Computed properties of Mg4PtRh (Cmmm)

This crystal was derived from Mg2Rh (I4/mmm) by replacing 50% of the Rh by Au in an ordered pattern, then replacing Au by Pt.

VASP relaxed the cell in r2SCAN, with PBE PAW potentials (Mg, Rh_pv, Pt), a 450 eV cutoff, Gaussian smearing of 0.1 eV. That geometry also served for the hybrid HSE06 (VASP) and RPA@r2SCAN (VASP). A copy was also relaxed with PBEsol (VASP).

Computing times, on virtual CPUs of a shared Intel Xeon server
Method | k-points | One run
r2SCAN (VASP) | 10×10×9 | not given
r2SCAN (GPAW) | 10×10×9 | 3.2 min on 8 CPUs
PBEsol (VASP) | 10×10×9 | not given
SCAN (VASP) | 10×10×9 | not given
HSE06 (VASP) | 8×8×8 | not given
HSE12s (VASP) | 8×8×8 | not given
RPA@r2SCAN (VASP) | n/a | not given
PBEsol+DMFT (w2dynamics) | 8×8×8 | not given
One run is the wall time to compute the 6-atom cell from scratch, at fixed geometry with those k-points, plus any analysis of its bands, orbitals and charges, which differs between methods. HSE06 (VASP) takes its exact exchange from every second k-point along each axis. The RPA's time for a cell covers about twenty starts of its program, on the primitive cell and several k-meshes, which count as one run. DMFT's k-points and times are for primitive cells, which can have fewer atoms, and one run covers its bands and all the iterations of its loop.

The RPA's numerical error is about 5 meV per atom in a crystal with a clear gap and 15 in one without, or at times three times that, so it doesn't resolve smaller differences. HSE06 tends to make a metal's bands too wide and its moments too large, so a GGA is often nearer to measurement. The density of states is a broadened average over interpolated bands, and can be 20% or more from the value at the Fermi level itself.

The crystal is orthorhombic (Cmmm). Its primitive cell in POSCAR format:
Mg4PtRh
1.0
-1.5669 1.5669 -5.2531
-1.5668 1.5668 5.2532
3.133 3.133 0
Mg Pt Rh
4 1 1
Direct
0.6425 0.3575 0
0.1439 0.8561 0.5
0.3575 0.6425 0
0.8561 0.1439 0.5
0 0 0
0.5 0.5 0.5

At 0 K, the machine-learned potential PET-OMat-S finds no imaginary vibration in a supercell of 48 atoms.

Property | r2SCAN | HSE06 | PBEsol | RPA@r2SCAN
Formation energy (eV/atom) | −0.566 | n/a | −0.490 | −0.517
Volume per atom (Å³) | 17.19 | n/a | 17.18 | n/a
Density of states at E_F (states/eV per atom) | 0.26 | 0.17 | 0.30 | n/a

It has no band gap in r2SCAN, and the states at the Fermi level are mainly Rh d and Pt d. It has none in HSE06 or HSE12s either. Dynamical mean-field theory (PBEsol+DMFT in w2dynamics; U = 4.5 eV and J = 0.67 eV on Rh d) describes the paramagnet at 600 K. Such results depend on U and J. The paramagnet is a Fermi liquid. It has a mass enhancement of 1.0 and no large unscreened d moment.